Relaxed structures: Hf2SnSe6

Shear strain was applied to Hf2SnSe6 between [010] and [100]. The strain is the decrease of the right angle between them, in hundredths of a radian. Indices refer to the conventional cell of the ordered crystal (C2/m). On the hexagonal axes of the simpler crystal in which Sn and Hf aren't told apart, [010] is of the type <11-20>. Only the atoms relaxed in the strained cells.

Hf2SnSe6 (C2/m), +1.8% shear strain between [010] and [100], relaxed in r2SCAN+rVV10 (VASP):
{"group": "P-1", "cell": {"a": 3.776, "b": 7.696, "c": 8.595, "alpha": 104.25, "beta": 101.66, "gamma": 90.26}, "sites": [["Hf", "2i", 0.3266, 0.6713, 0.6548], ["Se", "2i", 0.1666, 0.0849, 0.3384], ["Se", "2i", 0.1704, 0.5727, 0.3313], ["Se", "2i", 0.4896, 0.7487, 0.9904], ["Sn", "1a", 0, 0, 0]]}

Hf2SnSe6 (C2/m), +1.8% shear strain between [010] and [100], relaxed in rev-vdW-DF2 (VASP):
{"group": "P-1", "cell": {"a": 3.78, "b": 7.668, "c": 8.581, "alpha": 103.94, "beta": 101.69, "gamma": 90.25}, "sites": [["Hf", "2i", 0.3252, 0.6721, 0.652], ["Se", "2i", 0.1688, 0.5733, 0.3279], ["Se", "2i", 0.1688, 0.083, 0.3424], ["Se", "2i", 0.4889, 0.7436, 0.9892], ["Sn", "1a", 0, 0, 0]]}

Hf2SnSe6 (C2/m), +3.6% shear strain between [010] and [100], relaxed in r2SCAN+rVV10 (VASP):
{"group": "P-1", "cell": {"a": 3.777, "b": 7.696, "c": 8.563, "alpha": 104.25, "beta": 100.67, "gamma": 90.51}, "sites": [["Hf", "2i", 0.3259, 0.6714, 0.6548], ["Se", "2i", 0.1639, 0.0848, 0.3384], ["Se", "2i", 0.1751, 0.5726, 0.3313], ["Se", "2i", 0.484, 0.7487, 0.9904], ["Sn", "1a", 0, 0, 0]]}

Hf2SnSe6 (C2/m), +3.6% shear strain between [010] and [100], relaxed in rev-vdW-DF2 (VASP):
{"group": "P-1", "cell": {"a": 3.78, "b": 7.668, "c": 8.549, "alpha": 103.94, "beta": 100.7, "gamma": 90.51}, "sites": [["Hf", "2i", 0.3243, 0.6721, 0.652], ["Se", "2i", 0.1664, 0.083, 0.3425], ["Se", "2i", 0.1735, 0.5732, 0.3279], ["Se", "2i", 0.4832, 0.7435, 0.9891], ["Sn", "1a", 0, 0, 0]]}

Hf2SnSe6 (C2/m), +5.4% shear strain between [010] and [100], relaxed in r2SCAN+rVV10 (VASP):
{"group": "P-1", "cell": {"a": 3.777, "b": 7.696, "c": 8.531, "alpha": 104.26, "beta": 99.68, "gamma": 90.77}, "sites": [["Hf", "2i", 0.3252, 0.6715, 0.6547], ["Se", "2i", 0.1613, 0.0848, 0.3385], ["Se", "2i", 0.1797, 0.5724, 0.3312], ["Se", "2i", 0.4784, 0.7486, 0.9903], ["Sn", "1a", 0, 0, 0]]}

Hf2SnSe6 (C2/m), +5.4% shear strain between [010] and [100], relaxed in rev-vdW-DF2 (VASP):
{"group": "P-1", "cell": {"a": 3.781, "b": 7.668, "c": 8.517, "alpha": 103.94, "beta": 99.71, "gamma": 90.76}, "sites": [["Hf", "2i", 0.3234, 0.6722, 0.6519], ["Se", "2i", 0.1639, 0.0829, 0.3425], ["Se", "2i", 0.1782, 0.573, 0.3278], ["Se", "2i", 0.4775, 0.7434, 0.989], ["Sn", "1a", 0, 0, 0]]}
